Relaxed structures: W4Mo3

Films of W4Mo3 with (001) faces were cut to different thicknesses. Each has the bulk's composition, and bare surfaces. Indices refer to the conventional cell of the ordered crystal (C2/m). On the cubic axes of the simpler crystal in which Mo and W aren't told apart, (001) is of the type {411}. The in-plane lattice was held at the bulk's, and all atoms relaxed.

The (001) surface of W4Mo3 (C2/m), 5.2 Å film, relaxed in r2SCAN:
7
Lattice="5.2429 -0.0013 0 -1.9049 4.0443 0 0 0 17.4428" pbc="T T F"
W 2.383 3.593 6.66
W 0.142 2.538 7.354
Mo 2.906 1.369 7.931
Mo 0.48 0.226 8.721
Mo 1.393 3.127 9.512
W 4.156 1.958 10.089
W 1.916 0.902 10.783

The (001) surface of W4Mo3 (C2/m), 5.2 Å film, relaxed in PBEsol:
7
Lattice="5.2154 0 0 -1.894 4.021 0 0 0 17.4428" pbc="T T F"
W 2.373 3.574 6.678
W 0.125 2.515 7.348
Mo 2.88 1.356 7.94
Mo 0.478 0.225 8.721
Mo 1.397 3.115 9.503
W 4.153 1.956 10.095
W 1.905 0.897 10.765

The (001) surface of W4Mo3 (C2/m), 10.4 Å film, relaxed in r2SCAN:
14
Lattice="5.2429 -0.0013 0 -1.9049 4.0443 0 0 0 22.6295" pbc="T T F"
W 2.365 3.585 6.683
W 0.069 2.503 7.308
Mo 2.878 1.356 7.932
Mo 0.486 0.229 8.663
Mo 1.41 3.135 9.471
W 4.286 2.019 10.189
W 1.907 0.898 10.954
W 2.872 3.824 11.676
W 0.492 2.703 12.441
Mo 3.369 1.587 13.159
Mo 0.955 0.45 13.967
Mo 1.9 3.366 14.697
W -0.533 2.22 15.322
W 2.414 1.137 15.947

The (001) surface of W4Mo3 (C2/m), 10.4 Å film, relaxed in PBEsol:
14
Lattice="5.2154 0 0 -1.894 4.021 0 0 0 22.6295" pbc="T T F"
W 2.357 3.567 6.716
W 0.056 2.483 7.318
Mo 2.86 1.347 7.956
Mo 0.486 0.229 8.685
Mo 1.407 3.119 9.481
W 4.265 2.009 10.193
W 1.897 0.894 10.953
W 2.857 3.802 11.677
W 0.489 2.687 12.437
Mo 3.347 1.577 13.149
Mo 0.948 0.446 13.945
Mo 1.895 3.349 14.674
W -0.516 2.213 15.311
W 2.398 1.13 15.913

The (001) surface of W4Mo3 (C2/m), 15.6 Å film, relaxed in r2SCAN:
21
Lattice="5.2429 -0.0013 0 -1.9049 4.0443 0 0 0 27.8162" pbc="T T F"
W 2.357 3.581 6.667
W 0.081 2.509 7.308
Mo 2.878 1.355 7.906
Mo 0.482 0.227 8.645
Mo 1.406 3.133 9.46
W 4.282 2.017 10.186
W 1.91 0.9 10.93
W 2.868 3.822 11.667
W 0.477 2.696 12.428
Mo 3.338 1.572 13.167
Mo 0.961 0.452 13.908
Mo 1.921 3.375 14.649
W -0.461 2.254 15.388
W 2.391 1.126 16.15
W 0.011 0.005 16.886
W 0.977 2.931 17.63
Mo 3.853 1.815 18.357
Mo 1.439 0.678 19.171
Mo 2.381 3.592 19.91
W -0.065 2.44 20.509
W 2.902 1.367 21.149

The (001) surface of W4Mo3 (C2/m), 15.6 Å film, relaxed in PBEsol:
21
Lattice="5.2154 0 0 -1.894 4.021 0 0 0 27.8162" pbc="T T F"
W 2.358 3.567 6.716
W 0.074 2.492 7.333
Mo 2.862 1.348 7.944
Mo 0.486 0.229 8.683
Mo 1.407 3.119 9.482
W 4.264 2.008 10.204
W 1.902 0.896 10.947
W 2.853 3.8 11.682
W 0.478 2.682 12.437
Mo 3.323 1.565 13.169
Mo 0.956 0.45 13.908
Mo 1.91 3.356 14.647
W -0.46 2.24 15.379
W 2.379 1.121 16.134
W 0.009 0.004 16.869
W 0.969 2.913 17.612
Mo 3.826 1.802 18.334
Mo 1.425 0.671 19.133
Mo 2.37 3.573 19.872
W -0.057 2.43 20.483
W 2.875 1.354 21.1
